Relaxed structures: Na2O

Hydrostatic pressure was applied to Na2O. The atoms and the lattice relaxed at each pressure.

Na2O (Fm-3m), relaxed in PBE (Quantum ESPRESSO):
{"group": "Fm-3m", "cell": {"a": 5.607}, "sites": [["Na", "8c", 0.25, 0.25, 0.25], ["O", "4a", 0, 0, 0]]}

Na2O (Fm-3m), relaxed in rev-vdW-DF2 (CP2K):
{"group": "Fm-3m", "cell": {"a": 5.54}, "sites": [["Na", "8c", 0.25, 0.25, 0.25], ["O", "4a", 0, 0, 0]]}

Na2O (Fm-3m), at 2.5 GPa, relaxed in PBEsol (VASP):
{"group": "Fm-3m", "cell": {"a": 5.445}, "sites": [["Na", "8c", 0.25, 0.25, 0.25], ["O", "4a", 0, 0, 0]]}

Na2O (Fm-3m), at 2.5 GPa, relaxed in r2SCAN (GPAW):
{"group": "Fm-3m", "cell": {"a": 5.436}, "sites": [["Na", "8c", 0.25, 0.25, 0.25], ["O", "4a", 0, 0, 0]]}

Na2O (Fm-3m), at 2.5 GPa, relaxed in rev-vdW-DF2 (CP2K):
{"group": "Fm-3m", "cell": {"a": 5.456}, "sites": [["Na", "8c", 0.25, 0.25, 0.25], ["O", "4a", 0, 0, 0]]}

Na2O (Fm-3m), at 5 GPa, relaxed in PBEsol (VASP):
{"group": "Fm-3m", "cell": {"a": 5.375}, "sites": [["Na", "8c", 0.25, 0.25, 0.25], ["O", "4a", 0, 0, 0]]}

Na2O (Fm-3m), at 5 GPa, relaxed in r2SCAN (GPAW):
{"group": "Fm-3m", "cell": {"a": 5.37}, "sites": [["Na", "8c", 0.25, 0.25, 0.25], ["O", "4a", 0, 0, 0]]}

Na2O (Fm-3m), at 5 GPa, relaxed in rev-vdW-DF2 (CP2K):
{"group": "Fm-3m", "cell": {"a": 5.385}, "sites": [["Na", "8c", 0.25, 0.25, 0.25], ["O", "4a", 0, 0, 0]]}

Na2O (Fm-3m), at 7.5 GPa, relaxed in PBEsol (VASP):
{"group": "Fm-3m", "cell": {"a": 5.315}, "sites": [["Na", "8c", 0.25, 0.25, 0.25], ["O", "4a", 0, 0, 0]]}

Na2O (Fm-3m), at 7.5 GPa, relaxed in PBE (Quantum ESPRESSO):
{"group": "Fm-3m", "cell": {"a": 5.377}, "sites": [["Na", "8c", 0.25, 0.25, 0.25], ["O", "4a", 0, 0, 0]]}

Na2O (Fm-3m), at 7.5 GPa, relaxed in r2SCAN (GPAW):
{"group": "Fm-3m", "cell": {"a": 5.313}, "sites": [["Na", "8c", 0.25, 0.25, 0.25], ["O", "4a", 0, 0, 0]]}

Na2O (Fm-3m), at 7.5 GPa, relaxed in rev-vdW-DF2 (CP2K):
{"group": "Fm-3m", "cell": {"a": 5.326}, "sites": [["Na", "8c", 0.25, 0.25, 0.25], ["O", "4a", 0, 0, 0]]}
